Relaxed structures: Cd2SeSO8

Biaxial strain was applied to Cd2SeSO8 in the (001) plane. Positive strain is tensile. Indices refer to the conventional cell of the ordered crystal (Pm). The atoms and the rest of the lattice relaxed, so that the only stress is the imposed one.

Cd2SeSO8 (Pm), -1% biaxial strain in the (001) plane, relaxed in PBE (VASP):
{"group": "Pm", "cell": {"a": 4.942, "b": 6.545, "c": 5.064, "beta": 92.0}, "sites": [["Cd", "1a", 0.0891, 0, 0.2832], ["Cd", "1b", 0.8791, 0.5, 0.7735], ["O", "1a", 0.3739, 0, 0.6469], ["O", "1a", 0.6981, 0, 0.0127], ["O", "1b", 0.3063, 0.5, 0.5633], ["O", "1b", 0.6704, 0.5, 0.1752], ["O", "2c", 0.1837, 0.3, 0.0875], ["O", "2c", 0.8045, 0.1818, 0.6013], ["S", "1a", 0.6643, 0, 0.7218], ["Se", "1b", 0.3424, 0.5, 0.237]]}

Cd2SeSO8 (Pm), +1% biaxial strain in the (001) plane, relaxed in PBE (VASP):
{"group": "Pm", "cell": {"a": 4.966, "b": 6.677, "c": 5.042, "beta": 92.13}, "sites": [["Cd", "1a", 0.2804, 0, 0.097], ["Cd", "1b", 0.7682, 0.5, 0.8728], ["O", "1a", 0.0187, 0, 0.7036], ["O", "1a", 0.6436, 0, 0.3873], ["O", "1b", 0.1734, 0.5, 0.6569], ["O", "1b", 0.5696, 0.5, 0.3021], ["O", "2c", 0.0885, 0.3033, 0.1757], ["O", "2c", 0.6013, 0.1788, 0.8108], ["S", "1a", 0.7213, 0, 0.6724], ["Se", "1b", 0.2364, 0.5, 0.3347]]}

Cd2SeSO8 (Pm), +2% biaxial strain in the (001) plane, relaxed in PBE (VASP):
{"group": "Pm", "cell": {"a": 4.922, "b": 6.743, "c": 5.092, "beta": 92.23}, "sites": [["Cd", "1a", 0.2795, 0, 0.0999], ["Cd", "1b", 0.7665, 0.5, 0.8707], ["O", "1a", 0.0211, 0, 0.7067], ["O", "1a", 0.6418, 0, 0.3936], ["O", "1b", 0.1729, 0.5, 0.6507], ["O", "1b", 0.5724, 0.5, 0.2997], ["O", "2c", 0.0891, 0.3048, 0.1722], ["O", "2c", 0.601, 0.1774, 0.8135], ["S", "1a", 0.7207, 0, 0.6762], ["Se", "1b", 0.2361, 0.5, 0.3312]]}

Cd2SeSO8 (Pm), +2% biaxial strain in the (001) plane, other dimensions held, relaxed in PBE (VASP):
{"group": "Pm", "cell": {"a": 5.013, "b": 6.743, "c": 5.092, "beta": 92.09}, "sites": [["Cd", "1a", 0.2826, 0, 0.0961], ["Cd", "1b", 0.7724, 0.5, 0.8747], ["O", "1a", 0.0146, 0, 0.7071], ["O", "1a", 0.6387, 0, 0.3965], ["O", "1b", 0.1699, 0.5, 0.6474], ["O", "1b", 0.5673, 0.5, 0.2984], ["O", "2c", 0.0922, 0.3047, 0.1696], ["O", "2c", 0.6025, 0.1777, 0.8167], ["S", "1a", 0.7196, 0, 0.678], ["Se", "1b", 0.2367, 0.5, 0.3291]]}
